Orthorhombic Li3TlI4 from first principles

Li3TlI4 was derived from Na3TlI4 (Cmmm) by replacing Na by Li.

The geometry is from r2SCAN (our DFT code, 500 eV cutoff) under symmetry constraints. Single-point runs followed with the hybrid HSE06 (our DFT code). Values from PBEsol (VASP) and the machine-learned potential PET-MAD-S 1.6+D3(BJ) follow a separate relaxation.

Computing times, on virtual CPUs of a shared AMD EPYC server
Method | k-points | One run
r2SCAN (our DFT code) | 3×3×5 | 26 s on 1 CPU
PBEsol (VASP) | 3×3×5 | not given
r2SCAN+D3(BJ) (our DFT code) | 3×3×5 | 13 s on 1 CPU
MGGAC (VASP) | 3×3×5 | not given
HSE06 (our DFT code) | 2×2×3 | 31 s on 1 CPU
DD-r2SCANH (our DFT code) | 2×2×3 | 53 s on 1 CPU
PET-MAD-S 1.6+D3(BJ) | n/a | under 1 s on 1 CPU
One run is the wall time to compute the 8-atom cell from scratch, at fixed geometry with those k-points, plus any analysis of its bands, orbitals and charges, which differs between methods. One run of DD-r2SCANH (our DFT code) leaves out the run for its permittivity.

A machine-learned potential finds that this structure, once disturbed, distorts and gains at least 41 meV per atom. Spin-orbit coupling is left out of the properties listed below, though the crystal holds I and Tl. The formation energy's elemental references include the I2 molecule.

The crystal is orthorhombic, Cmmm (No. 65), with a = 9.116 Å, b = 12.732 Å, c = 4.413 Å. Its sites are Li 2a (0, 0, 0), 4f (1/4, 1/4, 1/2); I 4h (0.220, 0, 1/2), 4i (0, 0.2358, 0); Tl 2b (0, 1/2, 0). Li has 6 I at 2.98 to 3.19 Å; Tl has 6 I at 3.36 to 3.37 Å.

Property | r2SCAN | HSE06 | PBEsol | PET-MAD-S 1.6+D3(BJ)
Band gap (eV) | 3.06 | 3.35 | 2.37 | n/a
Formation energy (eV/atom) | −1.286 | n/a | −1.174 | −1.370
Volume per atom (Å³) | 32.01 | n/a | 30.04 | 30.42
Harmonic-mean electron mass (m_e) | 0.370 | n/a | 0.319 | n/a
Harmonic-mean hole mass (m_e) | 0.80 | n/a | 0.68 | n/a
Mean electronic permittivity | 4.23 | n/a | 4.93 | n/a

In r2SCAN the gap is indirect; the valence edge is mainly I p and Tl s; the conduction edge is mainly Tl p.

At 0 K, r2SCAN finds it unstable, with imaginary vibration at the zone centre (down to 68i cm⁻¹).